VPdNi2Ge2 (P4mm)

This crystal was built from MoPdNi2Ge2 (P4mm; itself made from PdNiGe by substitution) by replacing Mo by V.

The geometry is from r2SCAN (our DFT code, 500 eV cutoff) under symmetry constraints. Single-point runs followed with LDA (VASP). Values from PBEsol (our DFT code) and the machine-learned potential SevenNet-0 follow a separate relaxation.

Computing times, on virtual CPUs of a shared Intel Xeon server
Method | k-points | One run
r2SCAN (our DFT code) | 11×11×6 | 2.2 min on 1 CPU
PBEsol (our DFT code) | 11×11×6 | 90 s on 1 CPU
LDA (VASP) | 11×11×6 | not given
rMS-RPBEl (VASP) | 11×11×6 | not given
SCAN (VASP) | 11×11×6 | not given
SevenNet-0 | n/a | under 1 s on 1 CPU
One run is the wall time to compute the 6-atom cell from scratch, at fixed geometry with those k-points, plus any analysis of its bands, orbitals and charges, which differs between methods.

The properties listed below are for a state with no moment on Ni. The density of states is a broadened average over interpolated bands, and can be 20% or more from the value at the Fermi level itself.

Tetragonal, P4mm (No. 99), with a = 3.588 Å, c = 6.199 Å
Ni 2c (0, 1/2, 0.996)
Ge 1b (1/2, 1/2, 0.254), 1a (0, 0, 0.745)
V 1b (1/2, 1/2, 0.659)
Pd 1a (0, 0, 0.350)

Property | Method and value
Formation energy (eV/atom) | r2SCAN gives −0.288, PBEsol gives −0.348, SevenNet-0 gives −0.361
Volume per atom (Å³) | r2SCAN gives 13.30, PBEsol gives 13.11, SevenNet-0 gives 13.66
Bulk modulus (GPa) | PBEsol gives 185
Density of states at E_F (states/eV per atom) | r2SCAN gives 0.86, PBEsol gives 0.94, LDA gives 0.96
Shear modulus (GPa) | PBEsol gives 56
Debye temperature from elasticity (K) | PBEsol gives 356
Highest phonon at Γ (cm⁻¹) | r2SCAN gives 291, PBEsol gives 298, SevenNet-0 gives 254

It has no band gap in r2SCAN, and the states at the Fermi level are mainly V d and Ni d.

At 0 K, r2SCAN finds no imaginary vibration at the zone centre, though SevenNet-0 finds it unstable against strain.